Relaxed structures: In3AsSb2

Superlattices of In3AsSb2 and In3PSb2 were built with (0001) interfaces. Each has n planes of As and then n of P, and n was varied. Indices refer to the conventional cell of the ordered crystal (P3m1). On the cubic axes of the simpler crystal in which As and Sb aren't told apart, (0001) is of the type {111}. Each stands free: its atoms and lattice relaxed, so the two kinds of layer share one in-plane lattice. The two pure crystals are given unstrained, in the same structure.

In6AsPSb4 (P3m1), 2 + 2 superlattice, relaxed in PBEsol (VASP):
{"group": "P3m1", "cell": {"a": 4.489, "c": 43.991}, "sites": [["As", "1b", "1/3", "2/3", 0.5195], ["As", "1b", "1/3", "2/3", 0.7715], ["In", "1a", 0, 0, 0.006], ["In", "1a", 0, 0, 0.254], ["In", "1a", 0, 0, 0.502], ["In", "1a", 0, 0, 0.754], ["In", "1b", "1/3", "2/3", 0.0793], ["In", "1b", "1/3", "2/3", 0.3273], ["In", "1b", "1/3", "2/3", 0.5795], ["In", "1b", "1/3", "2/3", 0.8315], ["In", "1c", "2/3", "1/3", 0.1665], ["In", "1c", "2/3", "1/3", 0.4144], ["In", "1c", "2/3", "1/3", 0.6665], ["In", "1c", "2/3", "1/3", 0.9185], ["P", "1b", "1/3", "2/3", 0.0213], ["P", "1b", "1/3", "2/3", 0.2693], ["Sb", "1a", 0, 0, 0.1896], ["Sb", "1a", 0, 0, 0.4376], ["Sb", "1a", 0, 0, 0.6896], ["Sb", "1a", 0, 0, 0.9416], ["Sb", "1c", "2/3", "1/3", 0.1026], ["Sb", "1c", "2/3", "1/3", 0.3506], ["Sb", "1c", "2/3", "1/3", 0.6027], ["Sb", "1c", "2/3", "1/3", 0.8547]]}
